Relaxed structures: K2UO4

One point defect at a time was put into K2UO4: O vacancy (2-fold site); K vacancy; U vacancy. The perfect cell has 35 atoms. In each cell the atoms and the lattice relaxed.

K2UO4 (I4/mmm), relaxed in PBEsol+U:
{"group": "I4/mmm", "cell": {"a": 4.351, "c": 13.066}, "sites": [["K", "4e", 0, 0, 0.3504], ["O", "4c", 0, 0.5, 0], ["O", "4e", 0, 0, 0.1469], ["U", "2a", 0, 0, 0]]}

A neutral O vacancy (2-fold site) in K2UO4 (I4/mmm), 35-atom cell, spin-polarized, relaxed in PBEsol:
{"group": "I4", "cell": {"a": 9.66, "c": 13.225}, "sites": [["K", "2a", 0, 0, 0.2496], ["K", "2a", 0, 0, 0.9566], ["K", "8c", 0.0999, 0.2986, 0.4468], ["K", "8c", 0.1093, 0.3152, 0.7506], ["O", "2a", 0, 0, 0.4461], ["O", "4b", 0, 0.5, 0.103], ["O", "8c", 0.0956, 0.2925, 0.2452], ["O", "8c", 0.0969, 0.8063, 0.6123], ["O", "8c", 0.1, 0.7994, 0.0931], ["O", "8c", 0.1097, 0.3095, 0.953], ["U", "2a", 0, 0, 0.5951], ["U", "8c", 0.1019, 0.3005, 0.0991]]}

A neutral O vacancy (2-fold site) in K2UO4 (I4/mmm), 35-atom cell, spin-polarized, relaxed in PBEsol+U:
{"group": "I4", "cell": {"a": 9.74, "c": 13.103}, "sites": [["K", "2a", 0, 0, 0.2487], ["K", "2a", 0, 0, 0.9567], ["K", "8c", 0.0968, 0.2914, 0.4481], ["K", "8c", 0.1109, 0.3154, 0.7485], ["O", "2a", 0, 0, 0.4437], ["O", "4b", 0, 0.5, 0.1066], ["O", "8c", 0.0895, 0.2838, 0.2443], ["O", "8c", 0.0987, 0.7994, 0.0869], ["O", "8c", 0.1011, 0.7991, 0.6194], ["O", "8c", 0.1133, 0.3158, 0.9526], ["U", "2a", 0, 0, 0.5969], ["U", "8c", 0.1014, 0.3004, 0.0987]]}

A neutral O vacancy (2-fold site) in K2UO4 (I4/mmm), 35-atom cell, spin-polarized, relaxed in r2SCAN:
{"group": "I4", "cell": {"a": 9.72, "c": 13.238}, "sites": [["K", "2a", 0, 0, 0.2495], ["K", "2a", 0, 0, 0.9563], ["K", "8c", 0.0985, 0.2952, 0.4479], ["K", "8c", 0.108, 0.3141, 0.7499], ["O", "2a", 0, 0, 0.4457], ["O", "4b", 0, 0.5, 0.1028], ["O", "8c", 0.094, 0.2919, 0.2445], ["O", "8c", 0.0987, 0.7996, 0.093], ["O", "8c", 0.1004, 0.8005, 0.612], ["O", "8c", 0.1087, 0.3084, 0.9537], ["U", "2a", 0, 0, 0.5954], ["U", "8c", 0.1013, 0.3003, 0.0992]]}

A neutral K vacancy in K2UO4 (I4/mmm), 35-atom cell, spin-polarized, relaxed in PBEsol:
{"group": "I4", "cell": {"a": 9.626, "c": 13.155}, "sites": [["K", "2a", 0, 0, 0.7521], ["K", "8c", 0.1003, 0.2922, 0.2459], ["K", "8c", 0.1007, 0.3002, 0.5522], ["O", "2a", 0, 0, 0.2564], ["O", "2a", 0, 0, 0.5464], ["O", "4b", 0, 0.5, 0.3887], ["O", "8c", 0.0972, 0.7981, 0.3974], ["O", "8c", 0.0992, 0.2861, 0.7555], ["O", "8c", 0.1013, 0.323, 0.0458], ["O", "8c", 0.1048, 0.7928, 0.9057], ["U", "2a", 0, 0, 0.4002], ["U", "8c", 0.0985, 0.2997, 0.9015]]}

A neutral K vacancy in K2UO4 (I4/mmm), 35-atom cell, spin-polarized, relaxed in PBEsol+U:
{"group": "I4", "cell": {"a": 9.704, "c": 13.051}, "sites": [["K", "2a", 0, 0, 0.7535], ["K", "8c", 0.0996, 0.3, 0.5508], ["K", "8c", 0.1014, 0.2923, 0.2476], ["O", "2a", 0, 0, 0.2554], ["O", "2a", 0, 0, 0.5457], ["O", "4b", 0, 0.5, 0.3867], ["O", "8c", 0.0966, 0.7973, 0.3964], ["O", "8c", 0.0983, 0.2831, 0.7555], ["O", "8c", 0.1007, 0.3241, 0.0463], ["O", "8c", 0.1053, 0.792, 0.9072], ["U", "2a", 0, 0, 0.3993], ["U", "8c", 0.0981, 0.2997, 0.9016]]}

A neutral K vacancy in K2UO4 (I4/mmm), 35-atom cell, spin-polarized, relaxed in r2SCAN:
{"group": "I4", "cell": {"a": 9.68, "c": 13.182}, "sites": [["K", "2a", 0, 0, 0.7527], ["K", "8c", 0.0997, 0.2926, 0.2463], ["K", "8c", 0.101, 0.2999, 0.5518], ["O", "2a", 0, 0, 0.2573], ["O", "2a", 0, 0, 0.546], ["O", "4b", 0, 0.5, 0.3895], ["O", "8c", 0.0974, 0.7982, 0.3977], ["O", "8c", 0.099, 0.2873, 0.756], ["O", "8c", 0.1013, 0.3217, 0.0452], ["O", "8c", 0.1048, 0.7929, 0.9049], ["U", "2a", 0, 0, 0.4003], ["U", "8c", 0.0985, 0.2997, 0.9014]]}

A neutral U vacancy in K2UO4 (I4/mmm), 35-atom cell, spin-polarized, relaxed in PBEsol:
{"group": "I4/m", "cell": {"a": 9.724, "c": 13.143}, "sites": [["K", "4e", 0, 0, 0.3557], ["K", "16i", 0.0876, 0.2695, 0.1449], ["O", "4c", 0, 0.5, 0], ["O", "4e", 0, 0, 0.172], ["O", "8h", 0.0928, 0.7981, 0.5], ["O", "8h", 0.116, 0.777, 0], ["O", "16i", 0.0963, 0.2932, 0.3532], ["U", "8h", 0.0956, 0.299, 0.5]]}

A neutral U vacancy in K2UO4 (I4/mmm), 35-atom cell, spin-polarized, relaxed in PBEsol+U:
{"group": "I4/m", "cell": {"a": 9.779, "c": 13.052}, "sites": [["K", "4e", 0, 0, 0.3557], ["K", "16i", 0.0873, 0.2696, 0.1441], ["O", "4c", 0, 0.5, 0], ["O", "4e", 0, 0, 0.1687], ["O", "8h", 0.0932, 0.7996, 0.5], ["O", "8h", 0.1154, 0.7791, 0], ["O", "16i", 0.0967, 0.2939, 0.3525], ["U", "8h", 0.0959, 0.2988, 0.5]]}

A neutral U vacancy in K2UO4 (I4/mmm), 35-atom cell, spin-polarized, relaxed in r2SCAN:
{"group": "I4/m", "cell": {"a": 9.767, "c": 13.225}, "sites": [["K", "4e", 0, 0, 0.3567], ["K", "16i", 0.0881, 0.2702, 0.1455], ["O", "4c", 0, 0.5, 0], ["O", "4e", 0, 0, 0.1737], ["O", "8h", 0.0907, 0.797, 0.5], ["O", "8h", 0.1166, 0.7766, 0], ["O", "16i", 0.0973, 0.2933, 0.3539], ["U", "8h", 0.0964, 0.2993, 0.5]]}
